Relaxed structures: GeSi3O8

One point defect at a time was put into GeSi3O8: Si vacancy (site 1 of 2); Ge-on-Si antisite (site 1 of 2); F interstitial. The perfect cell has 24 atoms. Its lattice was held, and the atoms relaxed.

A neutral F interstitial in GeSi3O8 (Cmmm), 24-atom cell, spin-polarized, relaxed in PBE (Quantum ESPRESSO):
25
Lattice="6.0509 0 0 0 -6.103 0 -3.0255 3.0515 -5.4946" pbc="T T T"
O -2.956 -1.127 -5.484
O 3.014 1.202 -5.467
Si 0.051 -2.95 -4.297
O 1.943 -2.765 -4.303
O -1.764 -3.041 -4.215
O 1.164 -0.152 -4.222
O -1.199 0.017 -4.201
Si 2.993 0.009 -4.155
F 0.804 1.899 -3.444
Ge 3.04 -3.016 -2.787
O -0.014 -2.026 -2.783
O 3.039 -1.097 -2.777
Ge -0.057 -0.099 -2.752
O 3.016 1.149 -2.784
O -0.598 -4.385 -2.27
O 1.785 -3.031 -1.364
O 1.18 -0.005 -1.368
Si 3.025 0.001 -1.415
Si -0.053 -3.044 -1.3
O 4.154 -2.908 -1.277
O 4.828 -0.171 -1.279
O 3.003 -4.887 -0.113
O 2.962 -1.134 -0.074
Si 0.052 -6.064 -0.035
Si 2.977 -2.992 -0.027
